Relaxed structures: Sn2Ge2S3Se5

In Sn2Ge2S3Se5, one Sn atom in 6 (next to 6 Se) was replaced by Al, In or Bi. All runs used one cell of 36 atoms, in which the atoms and the lattice relaxed.

Sn2Ge2S3Se5 (P3m1), relaxed in r2SCAN+D3(BJ):
{"group": "P3m1", "cell": {"a": 3.649, "c": 24.247}, "sites": [["Ge", "1a", 0, 0, 0.5035], ["Ge", "1a", 0, 0, 0.7416], ["S", "1b", "1/3", "2/3", 0.0613], ["S", "1b", "1/3", "2/3", 0.5579], ["S", "1c", "2/3", "1/3", 0.4492], ["Se", "1b", "1/3", "2/3", 0.3236], ["Se", "1b", "1/3", "2/3", 0.8025], ["Se", "1c", "2/3", "1/3", 0.1892], ["Se", "1c", "2/3", "1/3", 0.6809], ["Se", "1c", "2/3", "1/3", 0.9335], ["Sn", "1a", 0, 0, 0.0005], ["Sn", "1a", 0, 0, 0.2564]]}

Sn2Ge2S3Se5 (P3m1), relaxed in rVV10:
{"group": "P3m1", "cell": {"a": 3.764, "c": 23.415}, "sites": [["Ge", "1a", 0, 0, 0.5067], ["Ge", "1a", 0, 0, 0.7368], ["S", "1b", "1/3", "2/3", 0.4495], ["S", "1c", "2/3", "1/3", 0.0636], ["S", "1c", "2/3", "1/3", 0.5644], ["Se", "1b", "1/3", "2/3", 0.1879], ["Se", "1b", "1/3", "2/3", 0.6721], ["Se", "1b", "1/3", "2/3", 0.929], ["Se", "1c", "2/3", "1/3", 0.3298], ["Se", "1c", "2/3", "1/3", 0.8016], ["Sn", "1a", 0, 0, 0.2588], ["Sn", "1a", 0, 0, 0.9998]]}

Al substituting for Sn (next to 6 Se) in Sn2Ge2S3Se5 (P3m1), 1 in 6, relaxed in r2SCAN+D3(BJ):
{"group": "P31m", "cell": {"a": 6.261, "c": 24.404}, "sites": [["Al", "1a", 0, 0, 0.2558], ["Ge", "1a", 0, 0, 0.5029], ["Ge", "1a", 0, 0, 0.7423], ["Ge", "2b", "1/3", "2/3", 0.5029], ["Ge", "2b", "1/3", "2/3", 0.7422], ["S", "3c", 0, 0.3333, 0.5573], ["S", "3c", 0, 0.3336, 0.0619], ["S", "3c", 0, 0.6665, 0.4486], ["Se", "3c", 0, 0.3179, 0.3212], ["Se", "3c", 0, 0.3334, 0.8031], ["Se", "3c", 0, 0.6667, 0.6815], ["Se", "3c", 0, 0.6668, 0.9339], ["Se", "3c", 0, 0.6823, 0.1904], ["Sn", "1a", 0, 0, 0.0011], ["Sn", "2b", "1/3", "2/3", 0.001], ["Sn", "2b", "1/3", "2/3", 0.2558]]}

Al substituting for Sn (next to 6 Se) in Sn2Ge2S3Se5 (P3m1), 1 in 6, relaxed in rVV10 (doubtful: it relaxed to a cell whose proportions differ from the given one's by over 8%):
{"group": "P31m", "cell": {"a": 6.479, "c": 23.184}, "sites": [["Al", "1a", 0, 0, 0.2624], ["Ge", "1a", 0, 0, 0.5012], ["Ge", "1a", 0, 0, 0.7365], ["Ge", "2b", "1/3", "2/3", 0.5011], ["Ge", "2b", "1/3", "2/3", 0.7366], ["S", "3c", 0, 0.3332, 0.5598], ["S", "3c", 0, 0.3338, 0.0673], ["S", "3c", 0, 0.6667, 0.4433], ["Se", "3c", 0, 0.3172, 0.3308], ["Se", "3c", 0, 0.3331, 0.8023], ["Se", "3c", 0, 0.6665, 0.671], ["Se", "3c", 0, 0.667, 0.9306], ["Se", "3c", 0, 0.686, 0.1928], ["Sn", "1a", 0, 0, 0.0028], ["Sn", "2b", "1/3", "2/3", 0.0025], ["Sn", "2b", "1/3", "2/3", 0.2615]]}

In substituting for Sn (next to 6 Se) in Sn2Ge2S3Se5 (P3m1), 1 in 6, relaxed in r2SCAN+D3(BJ):
{"group": "P31m", "cell": {"a": 6.298, "c": 24.414}, "sites": [["Ge", "1a", 0, 0, 0.5044], ["Ge", "1a", 0, 0, 0.7419], ["Ge", "2b", "1/3", "2/3", 0.5044], ["Ge", "2b", "1/3", "2/3", 0.7419], ["In", "1a", 0, 0, 0.256], ["S", "3c", 0, 0.3328, 0.0602], ["S", "3c", 0, 0.3339, 0.5585], ["S", "3c", 0, 0.6675, 0.4503], ["Se", "3c", 0, 0.3334, 0.8025], ["Se", "3c", 0, 0.3374, 0.324], ["Se", "3c", 0, 0.6623, 0.1881], ["Se", "3c", 0, 0.6663, 0.9329], ["Se", "3c", 0, 0.6667, 0.6815], ["Sn", "1a", 0, 0, 0.9995], ["Sn", "2b", "1/3", "2/3", 0.2561], ["Sn", "2b", "1/3", "2/3", 0.9997]]}

In substituting for Sn (next to 6 Se) in Sn2Ge2S3Se5 (P3m1), 1 in 6, relaxed in rVV10 (doubtful: it relaxed to a cell whose proportions differ from the given one's by over 8%):
{"group": "P31m", "cell": {"a": 6.527, "c": 23.16}, "sites": [["Ge", "1a", 0, 0, 0.5052], ["Ge", "1a", 0, 0, 0.7354], ["Ge", "2b", "1/3", "2/3", 0.5055], ["Ge", "2b", "1/3", "2/3", 0.7353], ["In", "1a", 0, 0, 0.2604], ["S", "3c", 0, 0.3321, 0.0642], ["S", "3c", 0, 0.3343, 0.5639], ["S", "3c", 0, 0.6684, 0.4479], ["Se", "3c", 0, 0.3337, 0.8007], ["Se", "3c", 0, 0.3346, 0.3341], ["Se", "3c", 0, 0.6612, 0.1893], ["Se", "3c", 0, 0.6657, 0.9281], ["Se", "3c", 0, 0.6672, 0.6698], ["Sn", "1a", 0, 0, 0.9994], ["Sn", "2b", "1/3", "2/3", 0], ["Sn", "2b", "1/3", "2/3", 0.262]]}

Bi substituting for Sn (next to 6 Se) in Sn2Ge2S3Se5 (P3m1), 1 in 6, relaxed in r2SCAN+D3(BJ):
{"group": "P31m", "cell": {"a": 6.343, "c": 24.331}, "sites": [["Bi", "1a", 0, 0, 0.2557], ["Ge", "1a", 0, 0, 0.5051], ["Ge", "1a", 0, 0, 0.7414], ["Ge", "2b", "1/3", "2/3", 0.5052], ["Ge", "2b", "1/3", "2/3", 0.7414], ["S", "3c", 0, 0.3327, 0.0594], ["S", "3c", 0, 0.334, 0.5592], ["S", "3c", 0, 0.6672, 0.4511], ["Se", "3c", 0, 0.3334, 0.802], ["Se", "3c", 0, 0.3498, 0.3258], ["Se", "3c", 0, 0.6466, 0.1871], ["Se", "3c", 0, 0.6661, 0.9324], ["Se", "3c", 0, 0.6667, 0.6811], ["Sn", "1a", 0, 0, 0.9987], ["Sn", "2b", "1/3", "2/3", 0.2568], ["Sn", "2b", "1/3", "2/3", 0.9991]]}

Bi substituting for Sn (next to 6 Se) in Sn2Ge2S3Se5 (P3m1), 1 in 6, relaxed in rVV10 (doubtful: it relaxed to a cell whose proportions differ from the given one's by over 8%):
{"group": "P31m", "cell": {"a": 6.604, "c": 22.78}, "sites": [["Bi", "1a", 0, 0, 0.2588], ["Ge", "1a", 0, 0, 0.5106], ["Ge", "1a", 0, 0, 0.7319], ["Ge", "2b", "1/3", "2/3", 0.5114], ["Ge", "2b", "1/3", "2/3", 0.7316], ["S", "3c", 0, 0.3313, 0.0619], ["S", "3c", 0, 0.3327, 0.5716], ["S", "3c", 0, 0.667, 0.4534], ["Se", "3c", 0, 0.3326, 0.7973], ["Se", "3c", 0, 0.3438, 0.3372], ["Se", "3c", 0, 0.642, 0.1874], ["Se", "3c", 0, 0.6651, 0.9245], ["Se", "3c", 0, 0.6662, 0.665], ["Sn", "1a", 0, 0, 0.9961], ["Sn", "2b", "1/3", "2/3", 0.2637], ["Sn", "2b", "1/3", "2/3", 0.9972]]}
